Relaxed structures: MgSc3In

Films of MgSc3In were cut with (001), (010) or (110) faces. Each has the bulk's composition, and bare surfaces. Indices refer to the conventional cell of the ordered crystal (Cmcm). On the tetragonal axes of the simpler crystal in which Mg and In aren't told apart, (001) is of the type {110}, (010) is of the type {001} and (110) is of the type {112}. The in-plane lattice was held at the bulk's, and all atoms relaxed.

MgSc3In (Cmcm), relaxed in PBEsol (VASP):
{"group": "Cmcm", "cell": {"a": 4.644, "b": 20.696, "c": 4.642}, "sites": [["In", "4c", 0, 0.3467, 0.25], ["Mg", "4c", 0, 0.1507, 0.25], ["Sc", "4c", 0, 0.0513, 0.75], ["Sc", "4c", 0, 0.2499, 0.75], ["Sc", "4c", 0, 0.4458, 0.75]]}

The (001) surface of MgSc3In (Cmcm), 9.3 Å film, relaxed in r2SCAN (VASP):
20
Lattice="10.5969 -0.046 0 -1.0354 4.6149 0 0 0 19.9629" pbc="T T F"
Mg 6.499 3.882 6.322
Sc 1.196 0.268 6.532
Sc 4.914 1.103 6.472
In 2.575 3.001 6.497
Sc 8.976 2.014 6.584
Sc 8.578 4.348 8.727
In 6.973 1.564 8.779
Sc 0.544 2.546 8.805
Sc 4.527 3.439 8.798
Mg 3.033 0.68 8.874
Mg 6.529 3.888 11.089
Sc 0.984 0.221 11.236
Sc 5.034 1.13 11.165
Sc 9.017 2.023 11.158
In 2.589 3.004 11.184
Sc 0.585 2.555 13.379
Sc 8.365 4.3 13.431
In 6.987 1.568 13.466
Sc 4.647 3.466 13.491
Mg 3.063 0.687 13.641

The (001) surface of MgSc3In (Cmcm), 9.3 Å film, relaxed in PBEsol (VASP):
20
Lattice="10.6048 -0.0003 0 -1.0167 4.5313 0 0 0 19.9629" pbc="T T F"
Mg 6.533 3.846 6.414
Sc 4.914 1.102 6.537
Sc 1.186 0.266 6.59
Sc 9.029 2.026 6.648
In 2.567 2.956 6.579
In 6.995 1.569 8.785
Sc 0.547 2.503 8.838
Sc 4.544 3.399 8.816
Sc 8.621 4.314 8.756
Mg 3.032 0.68 8.902
Sc 5.044 1.132 11.147
Sc 9.041 2.028 11.125
Mg 6.556 3.851 11.061
Sc 0.967 0.217 11.207
In 2.593 2.962 11.178
Sc 0.559 2.505 13.315
In 7.021 1.575 13.384
Sc 4.675 3.429 13.426
Sc 8.402 4.265 13.373
Mg 3.055 0.685 13.549

The (010) surface of MgSc3In (Cmcm), 10.3 Å film, relaxed in r2SCAN (VASP):
10
Lattice="4.7265 0 0 0 4.7296 0 0 0 21.2234" pbc="T T F"
Sc 1.182 0 6.726
Sc 3.545 2.365 6.726
Mg 3.545 0 8.621
In 1.182 2.365 8.665
Sc 1.182 0 10.612
Sc 3.545 2.365 10.612
In 3.545 0 12.559
Mg 1.182 2.365 12.602
Sc 1.182 0 14.498
Sc 3.545 2.365 14.497

The (010) surface of MgSc3In (Cmcm), 10.3 Å film, relaxed in PBEsol (VASP):
10
Lattice="4.6422 0 0 0 4.644 0 0 0 21.2234" pbc="T T F"
Sc 1.161 0 6.652
Sc 3.482 2.322 6.652
Mg 3.482 0 8.591
In 1.161 2.322 8.622
Sc 1.161 0 10.612
Sc 3.482 2.322 10.612
In 3.482 0 12.601
Mg 1.161 2.322 12.632
Sc 1.161 0 14.571
Sc 3.482 2.322 14.571

The (110) surface of MgSc3In (Cmcm), 9.1 Å film, relaxed in r2SCAN (VASP):
20
Lattice="4.7265 0 0 0 10.5969 0 0 0 21.5711" pbc="T T F"
Sc 3.545 9.682 6.446
In 1.182 7.942 6.963
Sc 3.545 6.11 7.313
Mg 1.182 3.982 7.668
Sc 3.545 2.047 8.288
Sc 1.182 10.566 8.734
Mg 3.545 8.543 9.2
Sc 1.182 6.495 9.646
In 3.545 4.604 10.073
Sc 1.182 2.578 10.532
Sc 3.545 0.47 11.039
In 1.182 9.04 11.499
Sc 3.545 7.15 11.925
Mg 1.182 5.101 12.371
Sc 3.545 3.078 12.837
Sc 1.182 1 13.283
Mg 3.545 9.662 13.903
Sc 1.182 7.534 14.258
In 3.545 5.702 14.608
Sc 1.182 3.963 15.125

The (110) surface of MgSc3In (Cmcm), 9.1 Å film, relaxed in PBEsol (VASP):
20
Lattice="4.6422 0 0 0 10.6048 0 0 0 21.5711" pbc="T T F"
Sc 3.482 9.784 6.559
In 1.161 8.031 7.056
Sc 3.482 6.173 7.378
Mg 1.161 4.011 7.712
Sc 3.482 2.062 8.373
Sc 1.161 10.6 8.799
Mg 3.482 8.566 9.248
Sc 1.161 6.514 9.654
In 3.482 4.623 10.07
Sc 1.161 2.578 10.535
Sc 3.482 0.472 11.036
In 1.161 9.032 11.501
Sc 3.482 7.141 11.917
Mg 1.161 5.089 12.323
Sc 3.482 3.054 12.772
Sc 1.161 0.987 13.198
Mg 3.482 9.644 13.859
Sc 1.161 7.482 14.193
In 3.482 5.624 14.515
Sc 1.161 3.87 15.012
